MnCu2Sn (I4/mmm)

This crystal was built from MnFe2Al (Fm-3m) by replacing Al by Sn, then replacing Fe by Cu.

Method
PBEsol: plane-wave DFT (VASP), gave the structure
MACE-MPA-0: machine-learned potential, relaxed for itself

Computing times, on virtual CPUs of a shared Intel Xeon server
Method | k-points | One run
PBEsol (VASP) | 9×9×6 | not given
r2SCAN (GPAW) | 9×9×6 | 5.3 min on 8 CPUs
OFR2 (VASP) | 9×9×6 | not given
MACE-MPA-0 | n/a | under 1 s on 1 CPU
PBEsol+DMFT (w2dynamics) | 12×12×12 | not given
One run is the wall time to compute the 8-atom cell from scratch, at fixed geometry with those k-points, plus any analysis of its bands, orbitals and charges, which differs between methods. DMFT's k-points and times are for primitive cells, which can have fewer atoms, and one run covers its bands and all the iterations of its loop.

The cell's proportions changed by 23% as it relaxed. The formation energy's elemental references include antiferromagnetic fcc Mn. The anisotropy is the energy with the spins across an axis, as a mean over such directions, less that with them along it. Here that axis is the magnetic structure's main axis of symmetry. It is the spin-orbit part alone, with no dipolar or shape energy, for a perfectly ordered crystal at 0 K, from the magnetic force theorem on a finer k-mesh than the one listed (in the first method, 17×17×9). In tests on 17 metals, PBEsol gave the measured sign for 16, but came within a factor of two for only 10. Bulk MnCu2Sn was computed with one antiparallel order, which can lower its symmetry. At its relaxed geometry under PBEsol, the parallel order ends about 20 meV per magnetic atom lower, so the moment, gap and stability given are not the ground state's.

Structure
The crystal is tetragonal, I4/mmm (No. 139), with a = 3.917 Å, c = 7.463 Å. Its sites are Sn 2b (0, 0, 1/2); Mn 2a (0, 0, 0); Cu 4d (0, 1/2, 1/4).

Properties
Property | PBEsol | MACE-MPA-0
Formation energy (eV/atom) | 0.105 | 0.048
Volume per atom (Å³) | 14.32 | 15.06
Magnetocrystalline anisotropy (positive for an easy axis), in meV/atom | 0.056 | n/a
Magnetocrystalline anisotropy per volume (positive for an easy axis), in MJ/m³ | 0.62 | n/a

It has no band gap in PBEsol. Dynamical mean-field theory (PBEsol+DMFT in w2dynamics; U = 6 eV and J = 0.76 eV on Mn d) describes the paramagnet at 600 K. Such results depend on U and J. The paramagnet is a bad metal, in which d electrons of Mn scatter too strongly to form quasiparticles, so it has no mass enhancement. It has unscreened d moments of up to 3.3 μB.

Stability
At 0 K, MACE-MPA-0 finds no imaginary vibration in a supercell of 32 atoms. In PBEsol it is unstable against its elements.